Relaxed structures: LiInF3

Films of LiInF3 were cut with (001), (010) or (110) faces. Each has the bulk's composition, and bare surfaces. Indices refer to the conventional cell of the ordered crystal (P-1). The in-plane lattice was held at the bulk's, and all atoms relaxed.

The (001) surface of LiInF3 (P-1), 13.2 Å film, relaxed in PBEsol:
20
Lattice="5.3855 -0.0012 0 -2.2998 4.4273 0 0 0 25.8919" pbc="T T F"
F 2.129 1.943 6.787
In 0.126 2.059 7.115
F -0.177 0.534 8.512
F 0.141 3.377 8.742
Li 1.529 4.29 9.59
Li -1.168 4.303 9.693
F 2.5 0.85 10.529
F 2.855 3.565 10.712
In 2.744 2.066 12.201
F 1.125 3.296 12.82
F 1.228 0.778 13.072
In -0.391 2.007 13.691
F 4.884 0.507 15.18
F -0.147 3.223 15.363
Li 1.221 4.198 16.199
Li -1.475 4.211 16.302
F 2.213 0.696 17.15
F 2.53 3.539 17.379
In 2.227 2.015 18.777
F 0.225 2.13 19.104

The (010) surface of LiInF3 (P-1), 9.5 Å film, relaxed in PBEsol:
20
Lattice="4.989 -0.0004 0 -0.0088 6.5942 0 0 0 21.9579" pbc="T T F"
F 4.548 5.388 6.284
In 3.165 4.074 7.109
Li 0.41 5.891 7.821
F 2.23 5.659 8.128
F 4.823 4.084 8.546
F 2.839 2.435 8.575
F 0.364 0.727 9.113
Li 2.001 6.556 9.742
In 4.421 2.382 9.959
F 3.084 0.987 10.867
F 1.879 5.215 11.091
In 0.543 3.819 11.999
Li 2.953 6.239 12.216
F 4.599 5.474 12.845
F 0.14 2.117 13.412
F 2.125 3.767 13.383
F 2.733 0.543 13.83
Li 4.553 0.311 14.136
In 1.799 2.128 14.849
F 0.415 0.813 15.674

The (110) surface of LiInF3 (P-1), 8.8 Å film, relaxed in PBEsol:
20
Lattice="6.5942 0.0003 0 -0.1928 5.392 0 0 0 20.8025" pbc="T T F"
F 0.965 5.239 7.058
In 2.477 1.27 7.73
F 3.94 5.334 7.972
Li 0.034 4.059 8.103
F 5.144 2.915 8.657
F 1.175 2.688 8.838
F 6.118 5.188 9.537
Li 6.122 1.686 9.615
F 2.309 0.501 9.837
In 4.146 4.421 9.874
In 2.467 2.521 10.928
F 4.496 1.048 10.965
Li 0.491 5.256 11.188
F 0.495 1.754 11.266
F 5.438 4.254 11.964
F 1.469 4.027 12.146
Li -0.015 2.883 12.699
F 2.673 1.607 12.83
In 4.329 0.28 13.072
F 5.648 1.703 13.745
